Trigonal Ca3Cu2Be2P4 from first principles

Ca3Cu2Be2P4 was modelled from Ca3Cu2Zn2P4 (P-3m1) by replacing Zn by Be.

How was it computed?
We optimised the atoms and lattice with plane-wave PBEsol in GPAW, keeping the symmetry. For comparison we relaxed it with the machine-learned potential PET-OMAD-S and r2SCAN (VASP).

Computing times, on virtual CPUs of a shared Intel Xeon server
Method | k-points | One run
PBEsol (GPAW) | 9×9×2 | 2.7 min on 2 CPUs
r2SCAN (VASP) | 9×9×2 | not given
PET-OMAD-S | n/a | under 1 s on 1 CPU
One run is the wall time to compute the 11-atom cell from scratch, at fixed geometry with those k-points, plus any analysis of its bands, orbitals and charges, which differs between methods.

The formation energy's elemental references include orthorhombic P. The density of states is a broadened average over interpolated bands, and can be 20% or more from the value at the Fermi level itself.

Where are the atoms?
The crystal is trigonal (P-3m1). Its primitive cell in JSON:
{"lattice_angstrom": [[3.896, 0.0, 0.0], [-1.948, 3.374, 0.0], [0.0, 0.0, 14.3643]], "species": ["P", "P", "P", "P", "Ca", "Ca", "Ca", "Cu", "Cu", "Be", "Be"], "fractional": [[0.3333, 0.6667, 0.4023], [0.6667, 0.3333, 0.5977], [0.3333, 0.6667, 0.8617], [0.6667, 0.3333, 0.1383], [0.0, 0.0, 0.0], [0.0, 0.0, 0.2769], [0.0, 0.0, 0.7231], [0.3333, 0.6667, 0.1393], [0.6667, 0.3333, 0.8607], [0.3333, 0.6667, 0.5567], [0.6667, 0.3333, 0.4433]]}

What does the calculation predict?
Property | Method and value
Formation energy (eV/atom) | PBEsol gives −0.812, PET-OMAD-S gives −0.818
Volume per atom (Å³) | PBEsol gives 17.17, PET-OMAD-S gives 17.00, r2SCAN gives 17.51
Bulk modulus (GPa) | PBEsol gives 83, PET-OMAD-S gives 79, r2SCAN gives 83
Density of states within 0.4 eV of E_F (states/eV per atom) | PBEsol gives 0.17, r2SCAN gives 0.13

It has no band gap in PBEsol.

What is known of its stability?
At 0 K, PBEsol finds no imaginary vibration at the zone centre.